Relaxed structures: BaSr2Sn3O9

In BaSr2Sn3O9, every Sr atom was replaced by Ca or Pb. Each began in the structure of BaSr2Sn3O9, and the atoms and the lattice relaxed within its symmetry.

BaCa2Sn3O9 (P4/mmm), unstable to distortion according to a learned potential, relaxed in PBEsol (VASP):
{"group": "P4/mmm", "cell": {"a": 4.058, "c": 12.164}, "sites": [["Ba", "1d", 0.5, 0.5, 0.5], ["Ca", "2h", 0.5, 0.5, 0.1636], ["O", "1b", 0, 0, 0.5], ["O", "2f", 0, 0.5, 0], ["O", "2g", 0, 0, 0.1647], ["O", "4i", 0, 0.5, 0.3251], ["Sn", "1a", 0, 0, 0], ["Sn", "2g", 0, 0, 0.3295]]}

BaPb2Sn3O9 (P4/mmm), unstable to distortion according to a learned potential, relaxed in PBEsol (VASP):
{"group": "P4/mmm", "cell": {"a": 4.093, "c": 12.269}, "sites": [["Ba", "1d", 0.5, 0.5, 0.5], ["O", "1b", 0, 0, 0.5], ["O", "2f", 0, 0.5, 0], ["O", "2g", 0, 0, 0.1657], ["O", "4i", 0, 0.5, 0.3314], ["Pb", "2h", 0.5, 0.5, 0.1653], ["Sn", "1a", 0, 0, 0], ["Sn", "2g", 0, 0, 0.3313]]}

BaCa2Sn3O9 (P4/mmm), held on the lattice of BaSr2Sn3O9, relaxed in PBEsol (VASP):
{"group": "P4/mmm", "cell": {"a": 4.084, "c": 12.25}, "sites": [["Ba", "1d", 0.5, 0.5, 0.5], ["Ca", "2h", 0.5, 0.5, 0.1637], ["O", "1b", 0, 0, 0.5], ["O", "2f", 0, 0.5, 0], ["O", "2g", 0, 0, 0.1647], ["O", "4i", 0, 0.5, 0.3251], ["Sn", "1a", 0, 0, 0], ["Sn", "2g", 0, 0, 0.3293]]}
